Relaxed structures: BaSrTi2Se6

Hydrostatic pressure was applied to BaSrTi2Se6. The atoms and the lattice relaxed at each pressure.

BaSrTi2Se6 (P4/mmm), at 2 GPa, relaxed in PBE (VASP):
{"group": "P4/mmm", "cell": {"a": 5.005, "c": 9.989}, "sites": [["Ba", "1d", 0.5, 0.5, 0.5], ["Se", "1a", 0, 0, 0], ["Se", "1b", 0, 0, 0.5], ["Se", "4i", 0, 0.5, 0.245], ["Sr", "1c", 0.5, 0.5, 0], ["Ti", "2g", 0, 0, 0.2487]]}

BaSrTi2Se6 (P4/mmm), at 4 GPa, relaxed in PBE (VASP):
{"group": "P4/mmm", "cell": {"a": 4.959, "c": 9.899}, "sites": [["Ba", "1d", 0.5, 0.5, 0.5], ["Se", "1a", 0, 0, 0], ["Se", "1b", 0, 0, 0.5], ["Se", "4i", 0, 0.5, 0.2449], ["Sr", "1c", 0.5, 0.5, 0], ["Ti", "2g", 0, 0, 0.2489]]}

BaSrTi2Se6 (P4/mmm), at 8 GPa, relaxed in PBE (VASP):
{"group": "P4/mmm", "cell": {"a": 4.881, "c": 9.746}, "sites": [["Ba", "1d", 0.5, 0.5, 0.5], ["Se", "1a", 0, 0, 0], ["Se", "1b", 0, 0, 0.5], ["Se", "4i", 0, 0.5, 0.2448], ["Sr", "1c", 0.5, 0.5, 0], ["Ti", "2g", 0, 0, 0.249]]}
